Relaxed structures: BaSrTi2O6

In BaSrTi2O6, every Ti atom was replaced by Zr, Nb or Hf. Each began in the structure of BaSrTi2O6, and the atoms and the lattice relaxed within its symmetry.

BaSrZr2O6 (Fm-3m), unstable to distortion according to a learned potential, relaxed in PBEsol (VASP):
{"group": "Fm-3m", "cell": {"a": 8.317}, "sites": [["Ba", "4b", 0, 0, 0.5], ["O", "24d", 0, 0.25, 0.25], ["Sr", "4a", 0, 0, 0], ["Zr", "8c", 0.25, 0.25, 0.25]]}

BaSrNb2O6 (Fm-3m), relaxed in PBEsol (VASP):
{"group": "Fm-3m", "cell": {"a": 8.091}, "sites": [["Ba", "4b", 0, 0, 0.5], ["Nb", "8c", 0.25, 0.25, 0.25], ["O", "24d", 0, 0.25, 0.25], ["Sr", "4a", 0, 0, 0]]}

BaSrHf2O6 (Fm-3m), unstable to distortion according to a learned potential, relaxed in PBEsol (VASP):
{"group": "Fm-3m", "cell": {"a": 8.244}, "sites": [["Ba", "4b", 0, 0, 0.5], ["Hf", "8c", 0.25, 0.25, 0.25], ["O", "24d", 0, 0.25, 0.25], ["Sr", "4a", 0, 0, 0]]}

BaSrZr2O6 (Fm-3m), held on the lattice of BaSrTi2O6, relaxed in PBEsol (VASP):
{"group": "Fm-3m", "cell": {"a": 7.871}, "sites": [["Ba", "4b", 0, 0, 0.5], ["O", "24d", 0, 0.25, 0.25], ["Sr", "4a", 0, 0, 0], ["Zr", "8c", 0.25, 0.25, 0.25]]}

BaSrZr2O6 (Fm-3m), held on the lattice of BaSrTi2O6, relaxed in PBE (Quantum ESPRESSO):
{"group": "Fm-3m", "cell": {"a": 7.969}, "sites": [["Ba", "4b", 0, 0, 0.5], ["O", "24d", 0, 0.25, 0.25], ["Sr", "4a", 0, 0, 0], ["Zr", "8c", 0.25, 0.25, 0.25]]}
